Crystal record: Zn2TeSe (P-6m2)

Zn2TeSe was built from Cu2SSe (P-6m2; itself made from CuS by substitution) by replacing S by Te, then replacing Cu by Zn.

How was it computed?
GPAW relaxed the cell in PBEsol, with GPAW's PBE PAW data sets, plane waves to 550 eV, Gaussian smearing of 0.1 eV. A copy was also relaxed with the machine-learned potential SevenNet-l3i5.

Computing times, on virtual CPUs of a shared server
Method | k-points | One run
PBEsol (GPAW) | 9×9×2 | 4.9 min on 8 CPUs
SevenNet-l3i5 | n/a | under 1 s on 1 CPU
One run is the wall time to compute the 12-atom cell from scratch, at fixed geometry with those k-points, plus any analysis of its bands, orbitals and charges, which differs between methods.

The cell's proportions changed by 25% as it relaxed. A machine-learned potential finds that this structure, once disturbed, distorts and gains at least 120 meV per atom.

Where are the atoms?
Hexagonal, P-6m2 (No. 187), with a = 4.193 Å, c = 22.675 Å
Te 2g (0, 0, 0.1654), 1c (1/3, 2/3, 0)
Zn 2h (1/3, 2/3, 0.1323), 2i (2/3, 1/3, 0.3747), 1e (2/3, 1/3, 0), 1d (1/3, 2/3, 1/2)
Se 2g (0, 0, 0.3571), 1f (2/3, 1/3, 1/2)

What does the calculation predict?
Property | Method and value
Formation energy (eV/atom) | PBEsol gives −0.254, SevenNet-l3i5 gives −0.368
Volume per atom (Å³) | PBEsol gives 28.78, SevenNet-l3i5 gives 31.84

It has no band gap in PBEsol.

What is known of its stability?
At 0 K, SevenNet-l3i5 finds it unstable, with imaginary vibration at the zone centre (down to 63i cm⁻¹).